Relaxed structures: TlI

Films of TlI with (001) faces were cut to different thicknesses. Each has the bulk's composition, and bare surfaces. The in-plane lattice was held at the bulk's, and all atoms relaxed.

The (001) surface of TlI (Fm-3m), 3.6 Å film, relaxed in PBE (ABINIT):
2
Lattice="5.0359 0 0 0 5.0359 0 0 0 13" pbc="T T F"
I 0 0 6.5
Tl 2.518 2.518 6.5

The (001) surface of TlI (Fm-3m), 7.1 Å film, relaxed in PBE (ABINIT):
4
Lattice="5.0359 0 0 0 5.0359 0 0 0 16.558" pbc="T T F"
I 0 0 6.624
Tl 2.518 2.518 6.607
I 2.518 2.518 9.934
Tl 0 0 9.95

The (001) surface of TlI (Fm-3m), 10.7 Å film, relaxed in PBE (ABINIT):
6
Lattice="5.0359 0 0 0 5.0359 0 0 0 20.1159" pbc="T T F"
I 0 0 6.55
Tl 2.518 2.518 6.61
Tl 0 0 10.058
I 2.518 2.518 10.058
Tl 2.518 2.518 13.506
I 0 0 13.566

The (001) surface of TlI (Fm-3m), 14.2 Å film, relaxed in PBE (ABINIT):
8
Lattice="5.0359 0 0 0 5.0359 0 0 0 23.6739" pbc="T T F"
I 0 0 6.577
Tl 2.518 2.518 6.59
Tl 0 0 10.001
I 2.518 2.518 9.978
I 0 0 13.696
Tl 2.518 2.518 13.673
Tl 0 0 17.084
I 2.518 2.518 17.097
